Relaxed structures: NbAsP

The outermost plane of As on both faces of a (100) film of NbAsP was replaced by Si, Ge or Sb. The film has 12 atoms in its cell. They relaxed, at the in-plane lattice that an earlier step gave it.

A (100) film of NbAsP, about 8 Å thick (on the ordered crystal's own axes), relaxed in PBEsol (Quantum ESPRESSO):
12
Lattice="3.3195 0 0 0 7.5691 0 0 0 19.5324" pbc="T T F"
Nb 1.66 4.283 6.595
As 0 6.339 6.846
P 1.66 1.961 6.957
As 0 3.935 8.554
P 1.66 1.041 8.951
Nb 1.66 6.058 8.952
Nb 0 2.177 10.58
P 0 7.194 10.582
As 1.66 4.301 10.979
P 0 6.274 12.576
As 1.66 1.897 12.686
Nb 0 3.953 12.937

A (100) film of NbAsP, about 8 Å thick (on the ordered crystal's own axes), with Si for the outermost As, relaxed in PBEsol (Quantum ESPRESSO):
12
Lattice="3.3195 0 0 0 7.5691 0 0 0 19.3346" pbc="T T F"
P 1.66 2.166 6.474
Nb 1.66 4.532 6.484
Si 0 6.412 7.063
P 1.66 1.248 8.43
As 0 4.202 8.44
Nb 1.66 6.396 9.103
Nb 0 1.839 10.232
As 1.66 4.034 10.895
P 0 6.987 10.904
Si 1.66 1.824 12.272
Nb 0 3.703 12.851
P 0 6.069 12.861

A (100) film of NbAsP, about 8 Å thick (on the ordered crystal's own axes), with Ge for the outermost As, relaxed in PBEsol (Quantum ESPRESSO):
12
Lattice="3.3195 0 0 0 7.5691 0 0 0 19.3346" pbc="T T F"
P 1.66 2.127 6.488
Nb 1.66 4.488 6.474
Ge 0 6.512 6.946
As 0 4.207 8.435
P 1.66 1.262 8.467
Nb 1.66 6.377 9.088
Nb 0 1.858 10.247
As 1.66 4.029 10.9
P 0 6.973 10.868
Ge 1.66 1.723 12.389
P 0 6.109 12.847
Nb 0 3.747 12.861

A (100) film of NbAsP, about 8 Å thick (on the ordered crystal's own axes), with Sb for the outermost As, relaxed in PBEsol (Quantum ESPRESSO):
12
Lattice="3.3195 0 0 0 7.5691 0 0 0 19.3346" pbc="T T F"
Nb 1.66 4.213 6.467
Sb 0 6.603 6.549
P 1.66 1.9 6.814
As 0 3.93 8.431
P 1.66 1.042 8.867
Nb 1.66 6.049 8.868
Nb 0 2.186 10.466
P 0 7.194 10.468
As 1.66 4.305 10.904
P 0 6.335 12.521
Sb 1.66 1.633 12.786
Nb 0 4.022 12.867
